Tetragonal Zr2MoAg from first principles

The starting structure is a calculated one from the Alexandria database (agm003167945).

How was it computed?
r2SCAN: meta-GGA DFT (our DFT code), gave the structure
PBEsol: plane-wave DFT (our DFT code), relaxed for itself

Computing times, on virtual CPUs of a shared AMD EPYC server
Method | k-points | One run
r2SCAN (our DFT code) | 11×11×6 | 26 s on 1 CPU
PBEsol (our DFT code) | 11×11×6 | 26 s on 1 CPU
mBEEF (VASP) | 11×11×6 | not given
SCAN (GPAW) | 11×11×6 | not given
HSE06 (our DFT code) | 9×9×5 | 30 s on 4 CPUs
HISS (our DFT code) | 9×9×5 | 34 s on 4 CPUs
RPA@r2SCAN (VASP) | n/a | not given
PBEsol+DMFT (w2dynamics) | 14×14×8 | not given
One run is the wall time to compute the 4-atom cell from scratch, at fixed geometry with those k-points, plus any analysis of its bands, orbitals and charges, which differs between methods. The RPA's time for a cell covers about twenty starts of its program, on the primitive cell and several k-meshes, which count as one run. DMFT's k-points and times are for primitive cells, which can have fewer atoms, and one run covers its bands and all the iterations of its loop.

The plasma energy is the unscreened one, from the bands' slopes on the Fermi surface, which was sampled on a fine grid of its own, and not on the k-mesh. It is not the plasmon's energy, which is shifted by transitions between bands. Among metals that have been measured, Drude fits to optical data mostly come within 10% of such values for simple and noble metals. They are up to about 40% lower for transition metals and their compounds, and lower still for strongly correlated ones. The mean over directions is a root mean square. The resistivity is only the part that phonons cause in a perfect, ordered crystal, by the Boltzmann equation with harmonic phonons and no thermal expansion. In tests, half of 74 compounds measured 1.1 to 2 times r2SCAN's value, or 1.2 to 2.1 times PBEsol's, in part from their defects. A quarter measured more, carbides often several times as much, and a few about a third less than was computed. The mean over directions is the inverse of the mean conductivity, and is near a polycrystal's value.

Where are the atoms?
data_Zr2MoAg
_symmetry_space_group_name_H-M 'P4/mmm'
_symmetry_Int_Tables_number 123
_cell_length_a 3.399
_cell_length_b 3.399
_cell_length_c 6.732
_cell_angle_alpha 90
_cell_angle_beta 90
_cell_angle_gamma 90
loop_
_atom_site_label
_atom_site_fract_x
_atom_site_fract_y
_atom_site_fract_z
Zr1 0 0 0.23
Mo1 0.5 0.5 0
Ag1 0.5 0.5 0.5

What does the calculation predict?
Property | r2SCAN | PBEsol
Formation energy (eV/atom) | −0.088 | −0.111
Volume per atom (Å³) | 19.44 | 18.80
Resistivity from phonons at 300 K (mean over directions), in μΩ cm | 29.3 | 26.8
Drude plasma energy (mean over directions), in eV | 4.64 | 4.71

It has no band gap in r2SCAN, and the states at the Fermi level are mainly Zr d and Mo d. It has none in HSE06 or HISS either. The force field EAM has no result, as it relaxes the crystal to another structure. Dynamical mean-field theory (PBEsol+DMFT in w2dynamics; U = 3.2 eV and J = 0.53 eV on Mo d) describes the paramagnet at 600 K. Such results depend on U and J. The paramagnet is a Fermi liquid. It has a mass enhancement of 1.0 and no large unscreened d moment.

What is known of its stability?
At 0 K, r2SCAN finds no imaginary vibration in a supercell of 128 atoms. The RPA's numerical error is about 5 meV per atom in a crystal with a clear gap and 15 in one without, or at times three times that, so it doesn't resolve smaller differences. In RPA@r2SCAN (VASP), at the r2SCAN geometry, this crystal's formation energy from the elements is −0.063 eV/atom.